Relaxed structures: Hf2ZrNbO8

In Hf2ZrNbO8, every Zr atom was replaced by V or Ge. Each began in the structure of Hf2ZrNbO8, and the atoms and the lattice relaxed within its symmetry.

Hf2GeNbO8 (Pmm2), held on the lattice of Hf2ZrNbO8, relaxed in PBEsol (VASP):
{"group": "Pmm2", "cell": {"a": 3.556, "b": 3.556, "c": 10.192}, "sites": [["Ge", "1a", 0, 0, 0.9929], ["Hf", "1a", 0, 0, 0.5018], ["Hf", "1d", 0.5, 0.5, 0.7538], ["Nb", "1d", 0.5, 0.5, 0.2447], ["O", "1b", 0, 0.5, 0.0946], ["O", "1b", 0, 0.5, 0.3415], ["O", "1b", 0, 0.5, 0.5958], ["O", "1b", 0, 0.5, 0.8465], ["O", "1c", 0.5, 0, 0.1648], ["O", "1c", 0.5, 0, 0.4011], ["O", "1c", 0.5, 0, 0.6523], ["O", "1c", 0.5, 0, 0.9102]]}
